Relaxed structures: Sm2SbO2

Films of Sm2SbO2 with (101) faces were cut to different thicknesses. Each has the bulk's composition, and bare surfaces. Indices refer to the conventional cell of the ordered crystal (I4/mmm). The in-plane lattice was held at the bulk's, and all atoms relaxed.

Sm2SbO2 (I4/mmm), spin-polarized, relaxed in PBEsol (VASP):
{"group": "I4/mmm", "cell": {"a": 3.878, "c": 13.438}, "sites": [["O", "4d", 0, 0.5, 0.25], ["Sb", "2a", 0, 0, 0], ["Sm", "4e", 0, 0, 0.3354]]}

The (101) surface of Sm2SbO2 (I4/mmm), 3.7 Å film, spin-polarized, relaxed in PBEsol (VASP):
5
Lattice="3.8777 0 0 -1.9389 6.9934 0 0 0 15.499" pbc="T T F"
O 0 2.355 6.729
Sm 1.939 1.317 6.929
Sb 1.939 5.919 7.75
Sm 0 3.527 8.57
O 1.939 2.489 8.77
